Relaxed structures: InCuO

In InCuO, every Cu atom was replaced by Li, Ag or Au. Each began in the structure of InCuO, and the atoms and the lattice relaxed within its symmetry.

InCuO (Cmme), unstable to distortion according to a learned potential, relaxed in PBEsol (Quantum ESPRESSO) (doubtful):
{"group": "Cmme", "cell": {"a": 5.923, "b": 8.527, "c": 3.988}, "sites": [["Cu", "4f", 0.25, 0.25, 0.5], ["In", "4c", 0, 0, 0], ["O", "4g", 0, 0.25, 0.7641]]}

InAuO (Cmme), relaxed in PBEsol (Quantum ESPRESSO):
{"group": "Cmme", "cell": {"a": 6.191, "b": 8.491, "c": 4.471}, "sites": [["Au", "4f", 0.25, 0.25, 0.5], ["In", "4c", 0, 0, 0], ["O", "4g", 0, 0.25, 0.7904]]}
